Ga3AlNSb3 (Cm)

Ga3AlNSb3 was modelled from Ga3AlPSb3 (Cm; itself made from GaSb by substitution) by replacing P by N.

How was it computed?
Structure relaxed by r2SCAN in our DFT code. Relaxed separately: PBEsol (our DFT code) and the machine-learned potential MACE-MPA-0.

Computing times, on virtual CPUs of a shared AMD EPYC server
Method | k-points | One run
r2SCAN (our DFT code) | 10×10×6 | 3.1 min on 2 CPUs
PBEsol (our DFT code) | 10×10×6 | 3.2 min on 1 CPU
HSE06 (VASP) | 6×6×3 | not given
MACE-MPA-0 | n/a | under 1 s on 1 CPU
One run is the wall time to compute the 8-atom cell from scratch, at fixed geometry with those k-points, plus any analysis of its bands, orbitals and charges, which differs between methods.

A machine-learned potential finds that this structure, once disturbed, distorts and gains at least 31 meV per atom. The density of states is a broadened average over interpolated bands, and can be 20% or more from the value at the Fermi level itself.

Where are the atoms?
The crystal is monoclinic, Cm (No. 8), with a = 13.370 Å, b = 4.100 Å, c = 7.023 Å, β = 100.8°. Its sites are Al 2a (0.4870, 0, 0.564); N 2a (0.4387, 0, 0.801); Ga 2a (0.9823, 0, 0.936), 2a (0.2908, 0, 0.759), 2a (0.7385, 0, 0.253); Sb 2a (0.9379, 0, 0.312), 2a (0.1842, 0, 0.038), 2a (0.6906, 0, 0.588).

What is known of its stability?
At 0 K, r2SCAN finds it unstable, with imaginary vibration at the zone centre (down to 135i cm⁻¹).

What does the calculation predict?
Formation energy (eV/atom): r2SCAN gives −0.114, PBEsol gives −0.043, MACE-MPA-0 gives −0.089
Volume per atom (Å³): r2SCAN gives 23.64, PBEsol gives 23.29, MACE-MPA-0 gives 24.52
Density of states at E_F (states/eV per atom): r2SCAN gives 0.16, PBEsol gives 0.19
Highest phonon at Γ (cm⁻¹): r2SCAN gives 641, PBEsol gives 631, MACE-MPA-0 gives 563

It has no band gap in r2SCAN, and the states at the Fermi level are mainly Sb p and Ga p.